Relaxed structures: Cd2Hg3ZnSe6

The amount of Cl in Cd2Hg3ZnSe6 was varied, by putting it in place of one Se atom (next to 2 Hg and 2 Zn) in cells of 24 and 12 atoms. In each cell the atoms and the lattice relaxed.

Cd2Hg3ZnSe6 (Cm), relaxed in PBE (VASP):
{"group": "Cm", "cell": {"a": 22.639, "b": 4.345, "c": 7.128, "beta": 90.07}, "sites": [["Cd", "2a", 0.0595, 0.5, 0.0005], ["Cd", "2a", 0.114, 0, 0.5026], ["Hg", "2a", 0.2746, 0.5, 0.493], ["Hg", "2a", 0.3848, 0.5, 0.0004], ["Hg", "2a", 0.4448, 0, 0.4965], ["Se", "2a", 0.0571, 0.5, 0.6241], ["Se", "2a", 0.1181, 0, 0.1244], ["Se", "2a", 0.2226, 0, 0.6503], ["Se", "2a", 0.2699, 0.5, 0.1127], ["Se", "2a", 0.387, 0.5, 0.6201], ["Se", "2a", 0.4462, 0, 0.1181], ["Zn", "2a", 0.2213, 0, 0.0022]]}

Cd2Hg3ZnSe6 (Cm), relaxed in PBE+D3(BJ) (CP2K):
{"group": "Cm", "cell": {"a": 22.384, "b": 4.29, "c": 7.065, "beta": 90.13}, "sites": [["Cd", "2a", 0.0593, 0.5, 0.0001], ["Cd", "2a", 0.115, 0, 0.5034], ["Hg", "2a", 0.2744, 0.5, 0.491], ["Hg", "2a", 0.3843, 0.5, 0.9984], ["Hg", "2a", 0.4451, 0, 0.4948], ["Se", "2a", 0.0573, 0.5, 0.6243], ["Se", "2a", 0.1179, 0, 0.1259], ["Se", "2a", 0.2235, 0, 0.6531], ["Se", "2a", 0.2695, 0.5, 0.1127], ["Se", "2a", 0.387, 0.5, 0.6193], ["Se", "2a", 0.4459, 0, 0.1172], ["Zn", "2a", 0.2209, 0, 0.0046]]}

Cl substituting for Se (next to 2 Hg and 2 Zn) in Cd2Hg3ZnSe6 (Cm), 8.33% Cl, relaxed in r2SCAN (VASP):
24
Lattice="-0.0051 4.3059 7.1028 0.0082 4.3136 -7.1075 -11.3733 -2.1589 0.0116" pbc="T T T"
Se -8.734 2.159 -6.212
Hg -1.226 2.025 -3.532
Cd -8.823 2.169 -3.544
Hg -5.16 4.285 -3.034
Se -2.541 4.317 -2.966
Se -10.074 0.008 -2.65
Se -10.089 4.305 -2.636
Se -6.382 2.043 -2.478
Hg -2.718 4.334 -0.31
Cd -10.008 0.041 0.012
Hg -1.855 0.002 0.013
Zn -6.437 2.161 -0.02
Cd -10.005 4.262 0.028
Zn -6.461 6.454 -0.009
Cl -5.499 -0.015 0.738
Se -5.259 4.31 0.709
Se -1.185 2.357 0.838
Se -8.671 2.148 0.944
Se -1.18 6.277 0.855
Hg -5.072 4.286 3.376
Hg -1.245 2.297 3.542
Cd -8.814 2.138 3.621
Se -2.638 4.313 4.534
Se -6.365 2.234 4.641

Cl substituting for Se (next to 2 Hg and 2 Zn) in Cd2Hg3ZnSe6 (Cm), 8.33% Cl, relaxed in PBE (VASP):
24
Lattice="-0.0204 4.3605 7.2195 0.0218 4.3642 -7.2217 -11.5331 -2.183 0.0341" pbc="T T T"
Se -8.854 2.18 -6.289
Hg -1.214 2.128 -3.624
Cd -8.935 2.199 -3.585
Hg -5.203 4.35 -3
Se -2.565 4.365 -2.873
Se -10.195 0.011 -2.678
Se -10.218 4.356 -2.667
Se -6.469 2.088 -2.493
Hg -1.913 0.003 -0.153
Hg -2.742 4.378 -0.165
Cd -10.14 0.037 0.017
Zn -6.545 2.192 0.003
Cd -10.148 4.322 0.03
Zn -6.572 6.526 0.011
Cl -5.614 -0.012 0.741
Se -1.185 2.322 0.848
Se -5.342 4.362 0.775
Se -1.187 6.416 0.862
Se -8.818 2.18 0.97
Hg -5.184 4.347 3.497
Hg -1.257 2.24 3.572
Cd -8.957 2.165 3.682
Se -2.63 4.367 4.481
Se -6.483 2.254 4.737

Cl substituting for Se (next to 2 Hg and 2 Zn) in Cd2Hg3ZnSe6 (Cm), 8.33% Cl, relaxed in PBE+D3(BJ) (CP2K):
24
Lattice="0.0233 4.3032 7.0946 -0.0167 4.3101 -7.0988 -11.3178 -2.162 -0.0311" pbc="T T T"
Se -8.72 2.164 -6.25
Cd -8.807 2.17 -3.588
Hg -1.257 1.936 -3.491
Hg -5.172 4.273 -3.16
Se -2.525 4.322 -3.12
Se -10.052 0.006 -2.681
Se -10.056 4.307 -2.653
Se -6.35 2.009 -2.546
Hg -2.717 4.341 -0.479
Zn -6.377 2.127 -0.077
Cd -9.989 0.049 -0.016
Cd -9.954 4.247 0.015
Zn -6.394 6.457 -0.025
Hg -1.871 -0.002 0.248
Se -5.213 4.294 0.646
Cl -5.399 -0.024 0.729
Se -8.61 2.13 0.919
Se -1.221 2.429 0.858
Se -1.194 6.193 0.873
Hg -4.961 4.273 3.287
Cd -8.733 2.139 3.6
Hg -1.232 2.4 3.578
Se -6.278 2.251 4.597
Se -2.669 4.313 4.695

Cl substituting for Se (next to 2 Hg and 2 Zn) in Cd2Hg3ZnSe6 (Cm), 16.7% Cl, relaxed in r2SCAN (VASP) (doubtful):
12
Lattice="0 4.2895 0 -0.3658 0 7.135 12.0701 -2.1448 -0.5932" pbc="T T T"
Zn 4.915 0 -0.011
Se 10.986 0 -0.007
Cl 5.859 2.145 0.76
Se 2.698 0 0.921
Hg 10.628 0 2.778
Se 8.987 2.145 3.352
Cd 2.518 0 3.607
Hg 6.483 2.145 4.151
Se 1.162 2.145 4.367
Se 4.951 0 4.737
Hg 9.993 2.145 5.75
Cd 1.138 2.145 7.026

Cl substituting for Se (next to 2 Hg and 2 Zn) in Cd2Hg3ZnSe6 (Cm), 16.7% Cl, relaxed in PBE (VASP):
12
Lattice="0 4.3666 0 -0.2666 0 7.2547 12.2101 -2.1833 -0.4282" pbc="T T T"
Zn 4.936 0 -0.063
Se 11.13 0 0.253
Cl 5.902 2.183 0.691
Se 2.713 0 0.928
Hg 10.825 0 3.07
Cd 2.598 0 3.657
Se 9.23 2.183 3.708
Hg 6.635 2.183 4.315
Se 1.258 2.183 4.457
Se 5.076 0 4.775
Hg 10.176 2.183 6.166
Cd 1.252 2.183 7.151

Cl substituting for Se (next to 2 Hg and 2 Zn) in Cd2Hg3ZnSe6 (Cm), 16.7% Cl, relaxed in PBE+D3(BJ) (CP2K):
12
Lattice="0 4.3077 0 -0.4184 0 7.1492 11.9562 -2.1538 -0.6892" pbc="T T T"
Se 10.832 0 -0.112
Zn 4.926 0 0.015
Cl 5.877 2.154 0.774
Se 2.68 0 0.928
Hg 10.5 0 2.663
Se 8.864 2.154 3.183
Cd 2.45 0 3.612
Hg 6.356 2.154 4.053
Se 1.098 2.154 4.381
Se 4.881 0 4.753
Hg 9.811 2.154 5.631
Cd 1.059 2.154 7.054
